Relaxed structures: In4S3Se3

In In4S3Se3, one Se atom in 9 (site 2 of 2) was replaced by P or As. All runs used one cell of 30 atoms, in which the atoms and the lattice relaxed.

In4S3Se3 (C2), relaxed in r2SCAN:
{"group": "C2", "cell": {"a": 11.727, "b": 6.765, "c": 7.235, "beta": 123.01}, "sites": [["In", "4c", 0.0927, 0.2475, 0.8104], ["In", "4c", 0.1148, 0.746, 0.3179], ["S", "2a", 0, 0.0468, 0], ["S", "4c", 0.1491, 0.4035, 0.5022], ["Se", "2b", 0, 0.9487, 0.5], ["Se", "4c", 0.1505, 0.6052, 0.9947]]}

P substituting for Se (site 2 of 2) in In4S3Se3 (C2), 1 in 9, relaxed in r2SCAN:
30
Lattice="-3.8896 0 6.0181 7.8578 0 6.0695 -5.8737 10.1338 -0.0257" pbc="T T T"
In -5.744 8.419 1.884
S -0.219 2.716 3.021
Se -1.945 6.406 3.009
S -3.682 9.466 2.987
In 1.937 1.725 4.027
In -3.996 5.044 4.088
In -2.033 1.656 4.883
In -2.041 8.451 4.898
S -3.89 0.303 6.018
Se 0.221 0.727 6.035
S 1.984 3.704 6.044
Se -5.677 4.072 6.021
Se -2.102 4.072 6.016
S -3.89 7.074 6.018
Se -7.963 7.439 5.951
Se 3.747 0.727 6.052
Se 0.183 7.439 6.086
In -5.738 8.451 7.138
In 6.002 1.656 7.204
In 0.153 5.019 7.233
In -3.783 5.044 7.949
In 2.031 1.725 8.06
S -1.723 6.117 9.027
S -4.097 9.466 9.049
S 4.187 2.716 9.067
P 0.039 3.05 9.053
S 1.801 6.117 9.079
Se 0.039 9.764 9.053
In -2.035 8.419 10.152
In -0.074 5.019 10.873

P substituting for Se (site 2 of 2) in In4S3Se3 (C2), 1 in 9, relaxed in PBEsol:
30
Lattice="-3.8704 0 5.974 7.8446 0 6.0415 -5.8575 10.0636 -0.0338" pbc="T T T"
In -5.714 8.356 1.883
S -0.232 2.688 3.003
Se -1.935 6.38 2.987
S -3.65 9.397 2.96
In 1.931 1.722 3.979
In -3.986 5.009 4.037
In -2.021 1.641 4.867
In -2.028 8.395 4.882
Se -7.941 7.399 5.888
S -3.87 0.273 5.974
Se 0.246 0.744 6.002
Se 3.728 0.744 6.013
S 1.987 3.648 6.008
Se -5.639 4.065 5.995
Se -2.102 4.065 5.953
S -3.87 7.006 5.974
Se 0.2 7.399 6.06
In 5.995 1.641 7.148
In -5.713 8.395 7.066
In 0.154 4.97 7.166
In -3.755 5.009 7.911
In 2.044 1.722 8.037
S 4.206 2.688 9.013
P 0.052 3.05 8.995
S -1.687 6.061 8.964
S 1.791 6.061 9.026
S -4.091 9.397 8.988
Se 0.052 9.702 8.995
In -2.027 8.356 10.065
In -0.05 4.97 10.824

As substituting for Se (site 2 of 2) in In4S3Se3 (C2), 1 in 9, relaxed in r2SCAN:
30
Lattice="-3.8889 0 6.0106 7.875 0 6.0745 -5.882 10.1882 -0.0319" pbc="T T T"
In -5.762 8.461 1.89
S -0.233 2.739 3.02
Se -1.944 6.438 3.005
S -3.691 9.492 2.987
In 1.87 1.677 4.043
In -4 5.074 4.083
In -2.048 1.678 4.88
In -2.042 8.488 4.894
Se -7.974 7.503 5.944
S -3.889 0.313 6.011
Se 0.205 0.732 6.048
Se 3.781 0.732 6.037
S 1.993 3.735 6.043
Se -5.684 4.102 6.007
Se -2.094 4.102 6.015
S -3.889 7.113 6.011
Se 0.196 7.503 6.077
In -5.736 8.488 7.127
In 6.034 1.678 7.205
In 0.172 5.091 7.2
In -3.778 5.074 7.938
In 2.116 1.677 8.042
As 0.049 3.015 9.048
S -1.711 6.153 9.015
S -4.087 9.492 9.034
Se 0.049 9.83 9.048
S 4.219 2.739 9.065
S 1.808 6.153 9.081
In -2.016 8.461 10.131
In -0.075 5.091 10.895

As substituting for Se (site 2 of 2) in In4S3Se3 (C2), 1 in 9, relaxed in PBEsol:
30
Lattice="-3.8703 0 5.9605 7.8676 0 6.0434 -5.8689 10.1202 -0.0414" pbc="T T T"
In -5.736 8.399 1.888
S -0.248 2.715 3.001
Se -1.935 6.415 2.98
S -3.664 9.424 2.96
In 1.857 1.671 3.997
In -3.99 5.042 4.03
In -2.038 1.663 4.859
In -2.028 8.435 4.873
Se -2.093 4.093 5.948
Se -7.955 7.466 5.875
S -3.87 0.28 5.961
Se 0.223 0.753 6.022
Se 3.774 0.753 5.982
S 1.999 3.679 6.002
Se -5.648 4.093 5.973
S -3.87 7.046 5.961
Se 0.215 7.466 6.046
In -5.712 8.435 7.048
In 6.036 1.663 7.144
In 0.175 5.046 7.126
In -3.751 5.042 7.891
In 2.141 1.671 8.007
S -1.673 6.095 8.943
S 4.245 2.715 9.003
As 0.063 3.006 8.982
S 1.799 6.095 9.021
S -4.077 9.424 8.961
Se 0.063 9.771 8.982
In -2.005 8.399 10.033
In -0.049 5.046 10.839
